Relaxed structures: MnPdAl2

Films of MnPdAl2 with (110) faces were cut to different thicknesses. Each has the bulk's composition, and bare surfaces. The in-plane lattice was held at the bulk's, and all atoms relaxed.

The (110) surface of MnPdAl2 (P4/mmm), 4.0 Å film, spin-polarized, relaxed in PBEsol (GPAW):
8
Lattice="6.7184 0 0 0 3.9961 0 0 0 14.9977" pbc="T T F"
Pd 3.359 1.998 6.397
Al 1.769 0 6.485
Al 4.949 0 6.485
Mn 0 1.998 6.658
Mn 0 0 8.34
Al 1.769 1.998 8.513
Al 4.949 1.998 8.513
Pd 3.359 0 8.601

The (110) surface of MnPdAl2 (P4/mmm), 6.0 Å film, spin-polarized, relaxed in PBEsol (GPAW):
12
Lattice="6.7184 0 0 0 3.9961 0 0 0 16.9954" pbc="T T F"
Al 1.689 0 6.418
Al 5.029 0 6.418
Pd 3.359 1.998 6.448
Mn 0 1.998 6.637
Mn 0 0 8.498
Pd 3.359 0 8.498
Al 1.744 1.998 8.498
Al 4.974 1.998 8.498
Mn 0 1.998 10.358
Pd 3.359 1.998 10.548
Al 1.689 0 10.577
Al 5.029 0 10.577

The (110) surface of MnPdAl2 (P4/mmm), 8.0 Å film, spin-polarized, relaxed in PBEsol (GPAW):
16
Lattice="6.7184 0 0 0 3.9961 0 0 0 18.993" pbc="T T F"
Al 1.674 0 6.396
Al 5.044 0 6.396
Pd 3.359 1.998 6.462
Mn 0 1.998 6.632
Mn 0 0 8.505
Pd 3.359 0 8.502
Al 1.689 1.998 8.47
Al 5.029 1.998 8.47
Al 1.689 0 10.523
Al 5.029 0 10.523
Mn 0 1.998 10.488
Pd 3.359 1.998 10.491
Mn 0 0 12.361
Pd 3.359 0 12.531
Al 1.674 1.998 12.597
Al 5.044 1.998 12.597
